Relaxed structures: Cu2ZnGeSe4

In Cu2ZnGeSe4, one Cu atom in 8 was replaced by Co or Pd. All runs used one cell of 32 atoms, in which the atoms and the lattice relaxed.

Co substituting for Cu in Cu2ZnGeSe4 (I-42m), 1 in 8, spin-polarized, relaxed in r2SCAN (VASP):
{"group": "I-4", "cell": {"a": 7.925, "c": 22.369}, "sites": [["Co", "2a", 0, 0, 0], ["Cu", "2b", 0, 0, 0.5], ["Cu", "2c", 0, 0.5, 0.25], ["Cu", "2d", 0, 0.5, 0.75], ["Cu", "4e", 0, 0, 0.2508], ["Cu", "4f", 0, 0.5, 0.5007], ["Ge", "8g", 0.2483, 0.251, 0.6257], ["Se", "8g", 0.0018, 0.2496, 0.0599], ["Se", "8g", 0.0026, 0.7505, 0.8098], ["Se", "8g", 0.0026, 0.7491, 0.3106], ["Se", "8g", 0.0038, 0.2495, 0.5602], ["Zn", "8g", 0.2469, 0.7489, 0.6255]]}

Co substituting for Cu in Cu2ZnGeSe4 (I-42m), 1 in 8, spin-polarized, relaxed in PBEsol (VASP):
{"group": "I-4", "cell": {"a": 7.885, "c": 22.131}, "sites": [["Co", "2a", 0, 0, 0], ["Cu", "2b", 0, 0, 0.5], ["Cu", "2c", 0, 0.5, 0.25], ["Cu", "2d", 0, 0.5, 0.75], ["Cu", "4e", 0, 0, 0.2509], ["Cu", "4f", 0, 0.5, 0], ["Ge", "8g", 0.2494, 0.7505, 0.875], ["Se", "8g", 0.0002, 0.7541, 0.0579], ["Se", "8g", 0.0012, 0.7489, 0.31], ["Se", "8g", 0.0023, 0.7507, 0.8091], ["Se", "8g", 0.0034, 0.2498, 0.5594], ["Zn", "8g", 0.2474, 0.7483, 0.625]]}

Pd substituting for Cu in Cu2ZnGeSe4 (I-42m), 1 in 8, relaxed in r2SCAN (VASP):
{"group": "I-4", "cell": {"a": 7.882, "c": 22.631}, "sites": [["Cu", "2b", 0, 0, 0.5], ["Cu", "2c", 0, 0.5, 0.25], ["Cu", "2d", 0, 0.5, 0.75], ["Cu", "4e", 0, 0, 0.2475], ["Cu", "4f", 0, 0.5, 0.0001], ["Ge", "8g", 0.2459, 0.75, 0.374], ["Pd", "2a", 0, 0, 0], ["Se", "8g", 0.0031, 0.2566, 0.0628], ["Se", "8g", 0.0031, 0.753, 0.3086], ["Se", "8g", 0.006, 0.7485, 0.8112], ["Se", "8g", 0.0061, 0.2493, 0.5608], ["Zn", "8g", 0.247, 0.7513, 0.6261]]}

Pd substituting for Cu in Cu2ZnGeSe4 (I-42m), 1 in 8, relaxed in PBEsol (VASP):
{"group": "I-4", "cell": {"a": 7.855, "c": 22.45}, "sites": [["Cu", "2b", 0, 0, 0.5], ["Cu", "2c", 0, 0.5, 0.25], ["Cu", "2d", 0, 0.5, 0.75], ["Cu", "4e", 0, 0, 0.2476], ["Cu", "4f", 0, 0.5, 0.5001], ["Ge", "8g", 0.2459, 0.7498, 0.3739], ["Pd", "2a", 0, 0, 0], ["Se", "8g", 0.0007, 0.2562, 0.0619], ["Se", "8g", 0.0012, 0.7529, 0.3078], ["Se", "8g", 0.0041, 0.7485, 0.8104], ["Se", "8g", 0.0047, 0.2492, 0.5598], ["Zn", "8g", 0.2463, 0.7512, 0.626]]}
